Zn4Hg2Se4TeS (Cm)

This crystal was built from Cd2HgSe2Te (Cm; itself made from CdSe by substitution) by replacing 50% of the Te by S in an ordered pattern, then replacing Cd by Zn.

We optimised the atoms and lattice with plane-wave r2SCAN, keeping the symmetry. For comparison we relaxed it with the hybrid HSE06 and PBEsol.

Computing times, on virtual CPUs of a shared AMD EPYC server
Method | k-points | One run
r2SCAN | 6×6×3 | 3.1 min on 1 CPU
PBEsol | 6×6×3 | 2.3 min on 1 CPU
HSE06 | 4×4×2 | 2.3 min on 2 CPUs
HSE12 | 4×4×2 | 2.4 min on 2 CPUs
One run is the wall time to compute the 12-atom cell from scratch, at fixed geometry with those k-points, plus any analysis of its bands, orbitals and charges, which differs between methods. Semilocal runs correct the energies, forces and stresses of HSE06 and HSE12 for a coarse k-mesh, and a single run's time leaves them out.

Spin-orbit coupling is left out of the properties listed below, though the crystal holds Hg and Te. The formation energy's elemental references include the S8 molecule. The HSE06 k-mesh is coarse, which can put its gap about 0.05 eV off.

Property | Method and value
Band gap (eV) | r2SCAN gives 0.24, HSE06 gives 0.70, PBEsol gives 0.00
Formation energy (eV/atom) | r2SCAN gives −0.573, HSE06 gives −0.614, PBEsol gives −0.446
Volume per atom (Å³) | r2SCAN gives 25.20, HSE06 gives 25.52, PBEsol gives 24.69
Bulk modulus (GPa) | PBEsol gives 56
Harmonic-mean electron mass (m_e) | HSE06 gives 0.097
Harmonic-mean hole mass (m_e) | HSE06 gives 0.25

The r2SCAN gap is so narrow that the bands may be crossed or inverted. The hybrid HSE12 in a DFT program disagrees on the band gap, giving 0.99 eV.

At 0 K, r2SCAN finds no imaginary vibration at the zone centre.

Monoclinic, Cm (No. 8), with a = 15.469 Å, b = 4.112 Å, c = 9.908 Å, β = 106.3°
Se 2a (0.2696, 0, 0.396), 2a (0.9767, 0, 0.365), 2a (0.9367, 0, 0.743), 2a (0.3244, 0, 0.007)
Zn 2a (0.3873, 0, 0.273), 2a (0.0588, 0, 0.626), 2a (0.4420, 0, 0.882), 2a (0.7311, 0, 0.926)
S 2a (0.6459, 0, 0.684)
Te 2a (0.6024, 0, 0.051)
Hg 2a (0.7730, 0, 0.563), 2a (0.1005, 0, 0.235)